Relaxed structures: RbMgF3

One point defect at a time was put into RbMgF3: Mg vacancy; Rb vacancy. The perfect cell has 40 atoms. Its lattice was held, and the atoms relaxed.

RbMgF3 (Pm-3m), relaxed in r2SCAN:
{"group": "Pm-3m", "cell": {"a": 4.06}, "sites": [["F", "3c", 0, 0.5, 0.5], ["Mg", "1b", 0.5, 0.5, 0.5], ["Rb", "1a", 0, 0, 0]]}

RbMgF3 (Pm-3m), relaxed in r2SCAN+rVV10:
{"group": "Pm-3m", "cell": {"a": 4.04}, "sites": [["F", "3c", 0, 0.5, 0.5], ["Mg", "1b", 0.5, 0.5, 0.5], ["Rb", "1a", 0, 0, 0]]}

A neutral Mg vacancy in RbMgF3 (Pm-3m), 40-atom cell, spin-polarized, relaxed in r2SCAN:
{"group": "Pm-3m", "cell": {"a": 8.12}, "sites": [["F", "6e", 0, 0, 0.2661], ["F", "6f", 0.2492, 0.5, 0.5], ["F", "12h", 0, 0.2513, 0.5], ["Mg", "1b", 0.5, 0.5, 0.5], ["Mg", "3c", 0, 0.5, 0.5], ["Mg", "3d", 0, 0, 0.5], ["Rb", "8g", 0.2443, 0.2443, 0.2443]]}

A neutral Mg vacancy in RbMgF3 (Pm-3m), 40-atom cell, spin-polarized, relaxed in PBEsol:
{"group": "Pm-3m", "cell": {"a": 8.123}, "sites": [["F", "6e", 0, 0, 0.2659], ["F", "6f", 0.2494, 0.5, 0.5], ["F", "12h", 0, 0.2516, 0.5], ["Mg", "1b", 0.5, 0.5, 0.5], ["Mg", "3c", 0, 0.5, 0.5], ["Mg", "3d", 0, 0, 0.5], ["Rb", "8g", 0.2431, 0.2431, 0.2431]]}

A neutral Mg vacancy in RbMgF3 (Pm-3m), 40-atom cell, spin-polarized, relaxed in r2SCAN+rVV10:
{"group": "Pm-3m", "cell": {"a": 8.08}, "sites": [["F", "6e", 0, 0, 0.2646], ["F", "6f", 0.2492, 0.5, 0.5], ["F", "12h", 0, 0.251, 0.5], ["Mg", "1b", 0.5, 0.5, 0.5], ["Mg", "3c", 0, 0.5, 0.5], ["Mg", "3d", 0, 0, 0.5], ["Rb", "8g", 0.2444, 0.2444, 0.2444]]}

A neutral Rb vacancy in RbMgF3 (Pm-3m), 40-atom cell, spin-polarized, relaxed in r2SCAN:
{"group": "Pm-3m", "cell": {"a": 8.12}, "sites": [["F", "12i", 0, 0.2535, 0.2535], ["F", "12j", 0.2499, 0.2499, 0.5], ["Mg", "8g", 0.2464, 0.2464, 0.2464], ["Rb", "1b", 0.5, 0.5, 0.5], ["Rb", "3c", 0, 0.5, 0.5], ["Rb", "3d", 0, 0, 0.5]]}

A neutral Rb vacancy in RbMgF3 (Pm-3m), 40-atom cell, spin-polarized, relaxed in PBEsol (doubtful):
{"group": "Pm-3m", "cell": {"a": 8.123}, "sites": [["F", "12i", 0, 0.2541, 0.2541], ["F", "12j", 0.2501, 0.2501, 0.5], ["Mg", "8g", 0.2466, 0.2466, 0.2466], ["Rb", "1b", 0.5, 0.5, 0.5], ["Rb", "3c", 0, 0.5, 0.5], ["Rb", "3d", 0, 0, 0.5]]}

A neutral Rb vacancy in RbMgF3 (Pm-3m), 40-atom cell, spin-polarized, relaxed in r2SCAN+rVV10:
{"group": "Pm-3m", "cell": {"a": 8.08}, "sites": [["F", "12i", 0, 0.2534, 0.2534], ["F", "12j", 0.25, 0.25, 0.5], ["Mg", "8g", 0.2467, 0.2467, 0.2467], ["Rb", "1b", 0.5, 0.5, 0.5], ["Rb", "3c", 0, 0.5, 0.5], ["Rb", "3d", 0, 0, 0.5]]}
